Relaxed structures: NdRh2Si2

One point defect at a time was put into NdRh2Si2: Si vacancy; Rh vacancy; Nd-on-Rh antisite. The perfect cell has 25 atoms. Its lattice was held, and the atoms relaxed.

A neutral Si vacancy in NdRh2Si2 (I4/mmm), 25-atom cell, relaxed in PBEsol (VASP):
{"group": "I4", "cell": {"a": 9.073, "c": 10.086}, "sites": [["Nd", "2a", 0, 0, 0.7988], ["Nd", "8c", 0.0991, 0.293, 0.3012], ["Rh", "4b", 0, 0.5, 0.0508], ["Rh", "8c", 0.0984, 0.7979, 0.0466], ["Rh", "8c", 0.1009, 0.8009, 0.5549], ["Si", "2a", 0, 0, 0.1654], ["Si", "8c", 0.0992, 0.3005, 0.6735], ["Si", "8c", 0.1036, 0.3029, 0.9262]]}

A neutral Rh vacancy in NdRh2Si2 (I4/mmm), 25-atom cell, relaxed in PBEsol (VASP):
{"group": "I-4", "cell": {"a": 9.073, "c": 10.086}, "sites": [["Nd", "2a", 0, 0, 0], ["Nd", "8g", 0.101, 0.3009, 0.5013], ["Rh", "2c", 0, 0.5, 0.25], ["Rh", "8g", 0.1004, 0.8053, 0.7506], ["Rh", "8g", 0.104, 0.799, 0.2496], ["Si", "4e", 0, 0, 0.3757], ["Si", "8g", 0.095, 0.3125, 0.8613], ["Si", "8g", 0.0974, 0.3005, 0.1237]]}

A neutral Nd-on-Rh antisite in NdRh2Si2 (I4/mmm), 25-atom cell, relaxed in PBEsol (VASP):
{"group": "I-4", "cell": {"a": 9.073, "c": 10.086}, "sites": [["Nd", "2a", 0, 0, 0], ["Nd", "2d", 0, 0.5, 0.75], ["Nd", "8g", 0.0965, 0.3004, 0.4931], ["Rh", "2c", 0, 0.5, 0.25], ["Rh", "8g", 0.0967, 0.8013, 0.7441], ["Rh", "8g", 0.1045, 0.7997, 0.2543], ["Si", "4e", 0, 0, 0.3757], ["Si", "8g", 0.0996, 0.2928, 0.1321], ["Si", "8g", 0.1098, 0.2781, 0.8957]]}
